Relaxed structures: Cu2NF

In Cu2NF at 5 GPa, every Cu atom was replaced by Fe, Co or Zn. Each began in the structure of Cu2NF, and the atoms and the lattice relaxed at 5 GPa within its symmetry.

Cu2NF (P-4m2), at 5 GPa, relaxed in PBEsol (GPAW):
{"group": "P-4m2", "cell": {"a": 2.813, "c": 5.565}, "sites": [["Cu", "2g", 0, 0.5, 0.7163], ["F", "1a", 0, 0, 0], ["N", "1d", 0, 0, 0.5]]}

Cu2NF (P-4m2), at 5 GPa, relaxed in LDA (CP2K):
{"group": "P-4m2", "cell": {"a": 2.788, "c": 5.51}, "sites": [["Cu", "2g", 0, 0.5, 0.7173], ["F", "1a", 0, 0, 0], ["N", "1d", 0, 0, 0.5]]}

Fe2NF (P-4m2), at 5 GPa, spin-polarized, relaxed in PBEsol (GPAW):
{"group": "P-4m2", "cell": {"a": 2.528, "c": 5.903}, "sites": [["F", "1a", 0, 0, 0], ["Fe", "2g", 0, 0.5, 0.7201], ["N", "1d", 0, 0, 0.5]]}

Fe2NF (P-4m2), at 5 GPa, spin-polarized, relaxed in LDA (CP2K):
{"group": "P-4m2", "cell": {"a": 2.497, "c": 5.819}, "sites": [["F", "1a", 0, 0, 0], ["Fe", "2g", 0, 0.5, 0.7204], ["N", "1d", 0, 0, 0.5]]}

Co2NF (P-4m2), at 5 GPa, relaxed in PBEsol (GPAW):
{"group": "P-4m2", "cell": {"a": 2.691, "c": 5.372}, "sites": [["Co", "2g", 0, 0.5, 0.7083], ["F", "1a", 0, 0, 0], ["N", "1d", 0, 0, 0.5]]}

Co2NF (P-4m2), at 5 GPa, relaxed in LDA (CP2K):
{"group": "P-4m2", "cell": {"a": 2.66, "c": 5.306}, "sites": [["Co", "2g", 0, 0.5, 0.7088], ["F", "1a", 0, 0, 0], ["N", "1d", 0, 0, 0.5]]}

Zn2NF (P-4m2), at 5 GPa, relaxed in PBEsol (GPAW) (doubtful):
{"group": "P-4m2", "cell": {"a": 3.115, "c": 5.361}, "sites": [["F", "1a", 0, 0, 0], ["N", "1d", 0, 0, 0.5], ["Zn", "2g", 0, 0.5, 0.6995]]}

Zn2NF (P-4m2), at 5 GPa, relaxed in LDA (CP2K):
{"group": "P-4m2", "cell": {"a": 3.092, "c": 5.318}, "sites": [["F", "1a", 0, 0, 0], ["N", "1d", 0, 0, 0.5], ["Zn", "2g", 0, 0.5, 0.7014]]}
